Relaxed structures: MgZnO2

Films of MgZnO2 with (100) faces were cut to different thicknesses. Each has the bulk's composition, and bare surfaces. Indices refer to the conventional cell of the ordered crystal (Pmmn). On the cubic axes of the simpler crystal in which Mg and Zn aren't told apart, (100) is of the type {110}. The in-plane lattice was held at the bulk's, and all atoms relaxed.

The (100) surface of MgZnO2 (Pmmn), 4.5 Å film, relaxed in PBEsol (VASP):
12
Lattice="4.2406 0 0 0 5.9872 0 0 0 16.0083" pbc="T T F"
O 0 0.729 6.535
Mg 2.12 0.763 6.572
O 0 3.745 6.566
Zn 2.12 3.748 6.608
Zn 0 2.206 8.004
O 2.12 2.228 8.004
Mg 0 5.253 8.004
O 2.12 5.278 8.004
Mg 2.12 0.763 9.436
O 0 3.745 9.442
Zn 2.12 3.748 9.4
O 0 0.729 9.473

The (100) surface of MgZnO2 (Pmmn), 6.0 Å film, relaxed in PBEsol (VASP):
16
Lattice="4.2406 0 0 0 5.9872 0 0 0 17.5124" pbc="T T F"
O 0 0.469 6.425
Mg 2.12 0.519 6.511
O 0 3.624 6.628
Zn 2.12 3.622 6.786
Zn 0 1.989 7.684
O 2.12 1.994 7.822
Mg 0 5.122 7.964
O 2.12 5.178 8.034
O 0 0.809 9.478
Mg 2.12 0.865 9.549
O 0 3.993 9.69
Zn 2.12 3.998 9.829
Zn 0 2.365 10.727
O 2.12 2.364 10.884
Mg 0 5.468 11.002
O 2.12 5.518 11.088

The (100) surface of MgZnO2 (Pmmn), 7.5 Å film, relaxed in PBEsol (VASP):
20
Lattice="4.2406 0 0 0 5.9872 0 0 0 19.0166" pbc="T T F"
O 0 0.723 6.528
Mg 2.12 0.757 6.586
O 0 3.75 6.565
Zn 2.12 3.752 6.655
Zn 0 2.214 7.907
Mg 0 5.245 7.95
O 2.12 2.221 7.986
O 2.12 5.282 7.98
O 0 0.71 9.508
Mg 2.12 0.767 9.508
Zn 2.12 3.739 9.508
O 0 3.779 9.508
O 2.12 2.221 11.03
O 2.12 5.282 11.037
Zn 0 2.214 11.109
Mg 0 5.245 11.067
Mg 2.12 0.757 12.431
Zn 2.12 3.752 12.361
O 0 0.723 12.489
O 0 3.75 12.452

The (100) surface of MgZnO2 (Pmmn), 9.0 Å film, relaxed in PBEsol (VASP):
24
Lattice="4.2406 0 0 0 5.9872 0 0 0 20.5207" pbc="T T F"
O 0 0.704 6.517
Mg 2.12 0.742 6.585
O 0 3.744 6.564
Zn 2.12 3.744 6.679
Zn 0 2.201 7.861
Mg 0 5.234 7.937
O 2.12 2.207 7.979
O 2.12 5.275 7.978
O 0 0.704 9.514
Mg 2.12 0.756 9.53
O 0 3.776 9.522
Zn 2.12 3.746 9.592
Zn 0 2.241 10.929
O 2.12 2.212 10.998
Mg 0 5.231 10.99
O 2.12 5.283 11.007
O 0 0.712 12.543
O 0 3.78 12.541
Mg 2.12 0.753 12.584
Zn 2.12 3.786 12.66
Zn 0 2.244 13.841
Mg 0 5.245 13.936
O 2.12 2.243 13.957
O 2.12 5.283 14.004
